Relaxed structures: YbPt5

In YbPt5, a fraction x of the Pt atoms was replaced by Pd. Every composition used one cell of 6 atoms with 5 of these sites, and the atoms and the lattice relaxed.

YbPdPt4 (Cmmm), relaxed in PBEsol (VASP) (doubtful: the result may have an error that comes from the set-up or the analysis):
{"group": "Cmmm", "cell": {"a": 5.275, "b": 9.095, "c": 4.37}, "sites": [["Pd", "2c", 0, 0.5, 0.5], ["Pt", "4f", 0.25, 0.25, 0.5], ["Pt", "4i", 0, 0.3312, 0], ["Yb", "2a", 0, 0, 0]]}

YbPd3Pt2 (Cmmm), unstable to distortion according to a learned potential, relaxed in PBEsol (VASP) (doubtful: the result may have an error that comes from the set-up or the analysis):
{"group": "Cmmm", "cell": {"a": 5.241, "b": 9.042, "c": 4.379}, "sites": [["Pd", "2c", 0, 0.5, 0.5], ["Pd", "4i", 0, 0.3314, 0], ["Pt", "4f", 0.25, 0.25, 0.5], ["Yb", "2a", 0, 0, 0]]}

YbPd4Pt (Cmmm), unstable to distortion according to a learned potential, relaxed in PBEsol (VASP) (doubtful: the result may have an error that comes from the set-up or the analysis):
{"group": "Cmmm", "cell": {"a": 5.204, "b": 9.054, "c": 4.384}, "sites": [["Pd", "4f", 0.25, 0.25, 0.5], ["Pd", "4i", 0, 0.3354, 0], ["Pt", "2c", 0, 0.5, 0.5], ["Yb", "2a", 0, 0, 0]]}

YbPd5 (P6/mmm), unstable to distortion according to a learned potential, relaxed in PBEsol (VASP):
{"group": "P6/mmm", "cell": {"a": 5.201, "c": 4.39}, "sites": [["Pd", "2c", "1/3", "2/3", 0], ["Pd", "3g", 0, 0.5, 0.5], ["Yb", "1a", 0, 0, 0]]}
